Relaxed structures: Cs2PdH2

One point defect at a time was put into Cs2PdH2: H vacancy; Pd vacancy; Cs vacancy. The perfect cell has 30 atoms. Its lattice was held, and the atoms relaxed.

Cs2PdH2 (Pnnm), relaxed in r2SCAN:
{"group": "Pnnm", "cell": {"a": 6.948, "b": 8.512, "c": 5.532}, "sites": [["Cs", "4g", 0.1004, 0.2422, 0.5], ["H", "4g", 0.2183, 0.0843, 0], ["Pd", "2a", 0, 0, 0]]}

A neutral H vacancy in Cs2PdH2 (Pnnm), 30-atom cell, spin-polarized, relaxed in r2SCAN:
29
Lattice="0 8.5124 0 -5.5493 0 -6.934 -11.046 0 6.9759" pbc="T T T"
H -5.58 7.787 -5.436
H -8.304 3.504 -4.978
Cs -5.547 2.182 -4.152
Pd -8.321 4.236 -3.468
Pd -2.774 4.297 -3.368
Cs -11.07 6.336 -2.759
Cs -5.595 6.313 -2.812
H -8.34 4.965 -1.956
H -11.08 0.736 -1.494
H -5.571 0.685 -1.526
Cs -2.768 1.98 -0.691
Cs -8.303 2.068 -0.678
Cs -13.826 2.087 -0.642
Pd -11.064 0.019 0.023
Pd -5.538 8.491 -0.004
Cs -2.774 6.4 0.672
Cs -13.824 6.471 0.744
Cs -8.29 6.452 0.695
H -11.047 7.814 1.539
H -5.508 7.787 1.517
H -8.298 3.561 1.978
H -13.828 3.604 2.118
Cs -11.045 2.207 2.823
Cs -5.532 2.19 2.777
Pd -8.275 4.266 3.5
Cs -10.995 6.334 4.166
H -8.25 4.971 5.024
H -10.998 0.713 5.445
Pd -11.039 8.505 6.961

A neutral H vacancy in Cs2PdH2 (Pnnm), 30-atom cell, spin-polarized, relaxed in PBEsol:
29
Lattice="0 8.336 0 -5.4391 0 -6.8111 -10.8266 0 6.8521" pbc="T T T"
H -5.469 7.615 -5.313
H -8.139 3.427 -4.918
Cs -5.442 2.139 -4.098
Pd -8.153 4.148 -3.407
Pd -2.715 4.217 -3.289
Cs -10.852 6.193 -2.702
Cs -5.464 6.154 -2.745
H -8.171 4.865 -1.895
H -10.861 0.721 -1.494
H -5.453 0.668 -1.536
Cs -2.715 1.945 -0.702
Cs -8.134 2.011 -0.679
Cs -13.551 2.035 -0.642
Pd -10.846 0.019 0.025
Pd -5.423 8.316 -0.012
Cs -8.127 6.332 0.693
Cs -2.719 6.282 0.683
Cs -13.548 6.351 0.736
H -5.401 7.628 1.514
H -10.829 7.652 1.544
H -8.13 3.487 1.917
H -13.559 3.533 2.076
Cs -5.421 2.154 2.715
Cs -10.821 2.17 2.761
Pd -8.114 4.18 3.44
Cs -10.793 6.184 4.112
H -8.094 4.874 4.964
H -10.784 0.706 5.324
Pd -10.823 8.328 6.837

A neutral Pd vacancy in Cs2PdH2 (Pnnm), 30-atom cell, relaxed in r2SCAN:
{"group": "P-1", "cell": {"a": 8.512, "b": 8.881, "c": 13.064, "alpha": 96.4, "beta": 90.0, "gamma": 90.0}, "sites": [["Cs", "2i", 0.2325, 0.7785, 0.1177], ["Cs", "2i", 0.2386, 0.4335, 0.4667], ["Cs", "2i", 0.2448, 0.2828, 0.1372], ["Cs", "2i", 0.2469, 0.0772, 0.8014], ["Cs", "2i", 0.26, 0.9295, 0.4612], ["Cs", "2i", 0.2667, 0.5779, 0.7932], ["H", "2i", 0.0858, 0.8329, 0.9109], ["H", "2i", 0.096, 0.5439, 0.2608], ["H", "2i", 0.0991, 0.18, 0.597], ["H", "2i", 0.4054, 0.0317, 0.2538], ["H", "2i", 0.4213, 0.6905, 0.5905], ["H", "2i", 0.4255, 0.3421, 0.9344], ["Pd", "1e", 0.5, 0.5, 0], ["Pd", "2i", 0.0017, 0.3184, 0.6682], ["Pd", "2i", 0.492, 0.1709, 0.3318]]}

A neutral Pd vacancy in Cs2PdH2 (Pnnm), 30-atom cell, relaxed in PBEsol:
{"group": "P-1", "cell": {"a": 8.336, "b": 8.716, "c": 12.813, "alpha": 96.28, "beta": 90.0, "gamma": 90.0}, "sites": [["Cs", "2i", 0.2339, 0.7724, 0.1177], ["Cs", "2i", 0.2379, 0.4328, 0.4666], ["Cs", "2i", 0.2422, 0.2783, 0.1362], ["Cs", "2i", 0.2467, 0.0763, 0.7998], ["Cs", "2i", 0.2601, 0.9284, 0.4606], ["Cs", "2i", 0.2684, 0.5795, 0.7933], ["H", "2i", 0.0896, 0.834, 0.9125], ["H", "2i", 0.094, 0.5377, 0.2595], ["H", "2i", 0.0983, 0.1776, 0.5955], ["H", "2i", 0.4024, 0.028, 0.2524], ["H", "2i", 0.4202, 0.3408, 0.9343], ["H", "2i", 0.4213, 0.6897, 0.5893], ["Pd", "1e", 0.5, 0.5, 0], ["Pd", "2i", 0.0023, 0.3202, 0.6681], ["Pd", "2i", 0.4903, 0.1695, 0.3317]]}

A neutral Cs vacancy in Cs2PdH2 (Pnnm), 30-atom cell, relaxed in r2SCAN:
29
Lattice="0 8.5124 0 -5.5493 0 -6.934 -11.046 0 6.9759" pbc="T T T"
H -5.602 7.759 -5.341
H -8.17 3.757 -4.82
Cs -5.513 2.165 -4.143
Pd -8.299 4.346 -3.272
Cs -11.05 6.298 -2.722
Cs -5.642 6.29 -2.733
H -2.758 5.284 -2.285
H -8.422 4.944 -1.703
H -11.054 0.657 -1.563
H -5.857 0.601 -1.446
Cs -13.701 2.117 -0.767
Cs -8.415 2.057 -0.621
Pd -11.066 0.041 0.007
Pd -5.695 8.359 0.035
Pd -16.432 8.416 0.105
Cs -2.738 6.471 0.525
Cs -13.818 6.514 0.74
Cs -8.355 6.423 0.852
H -5.509 7.606 1.526
H -11.074 7.949 1.569
H -13.867 3.508 1.856
H -8.303 3.333 2.087
Cs -5.306 2.183 2.451
Cs -11.251 2.185 3.089
Pd -13.833 4.405 3.27
Pd -8.288 4.213 3.504
Cs -11.003 6.36 4.177
H -8.276 5.087 4.941
H -10.685 0.563 5.521

A neutral Cs vacancy in Cs2PdH2 (Pnnm), 30-atom cell, relaxed in PBEsol:
29
Lattice="0 8.336 0 -5.4391 0 -6.8111 -10.8266 0 6.8521" pbc="T T T"
H -5.47 7.583 -5.204
H -8.004 3.702 -4.765
Cs -5.399 2.134 -4.098
Pd -8.132 4.256 -3.208
Cs -10.822 6.138 -2.661
Cs -5.539 6.144 -2.658
H -2.697 5.166 -2.229
H -10.844 0.621 -1.571
H -8.253 4.819 -1.63
H -5.728 0.601 -1.436
Cs -13.426 2.056 -0.787
Cs -8.26 1.986 -0.628
Pd -10.848 0.034 0.005
Pd -5.581 8.182 0.044
Pd -16.106 8.243 0.121
Cs -2.677 6.374 0.516
Cs -13.543 6.394 0.754
Cs -8.185 6.292 0.855
H -5.399 7.433 1.533
H -10.846 7.797 1.575
H -13.6 3.435 1.767
H -8.139 3.25 2.023
Cs -5.195 2.145 2.367
Cs -11.04 2.167 3.021
Pd -13.557 4.314 3.188
Pd -8.126 4.125 3.44
Cs -10.778 6.235 4.125
H -8.115 4.99 4.877
H -10.51 0.581 5.419
